Relaxed structures: Mo3Si

In Mo3Si, one Si atom in 8 was replaced by Al, Ga or As. All runs used one cell of 32 atoms, in which the atoms and the lattice relaxed.

Al substituting for Si in Mo3Si (Pm-3n), 1 in 8, relaxed in PBE (VASP):
{"group": "Im-3", "cell": {"a": 9.832}, "sites": [["Al", "2a", 0, 0, 0], ["Mo", "24g", 0, 0.2496, 0.3749], ["Mo", "24g", 0, 0.2519, 0.1254], ["Si", "6b", 0, 0, 0.5], ["Si", "8c", 0.25, 0.25, 0.25]]}

Ga substituting for Si in Mo3Si (Pm-3n), 1 in 8, relaxed in PBE (VASP):
{"group": "Im-3", "cell": {"a": 9.831}, "sites": [["Ga", "2a", 0, 0, 0], ["Mo", "24g", 0, 0.25, 0.3749], ["Mo", "24g", 0, 0.252, 0.1256], ["Si", "6b", 0, 0, 0.5], ["Si", "8c", 0.25, 0.25, 0.25]]}
